Relaxed structures: Ag8SF6

In Ag8SF6, every S atom was replaced by Se or Te. Each began in the structure of Ag8SF6, and the atoms and the lattice relaxed within its symmetry.

Ag8SF6 (R-3), relaxed in HSE06:
{"group": "R-3", "cell": {"a": 9.421, "c": 9.79}, "sites": [["Ag", "6c", 0, 0, 0.3475], ["Ag", "18f", 0.0354, 0.2336, 0.1385], ["F", "18f", 0.0146, 0.2494, 0.6173], ["S", "3a", 0, 0, 0]]}

Ag8SeF6 (R-3), unstable to distortion according to a learned potential, relaxed in PBEsol:
{"group": "R-3", "cell": {"a": 8.305, "c": 11.375}, "sites": [["Ag", "6c", 0, 0, 0.2551], ["Ag", "18f", 0.0106, 0.2807, 0.1177], ["F", "18f", 0.008, 0.2189, 0.6131], ["Se", "3a", 0, 0, 0]]}

Ag8TeF6 (R-3), relaxed in PBEsol:
{"group": "R-3", "cell": {"a": 8.367, "c": 11.45}, "sites": [["Ag", "6c", 0, 0, 0.2476], ["Ag", "18f", 0.01, 0.2943, 0.1202], ["F", "18f", 0.0093, 0.2121, 0.6161], ["Te", "3a", 0, 0, 0]]}
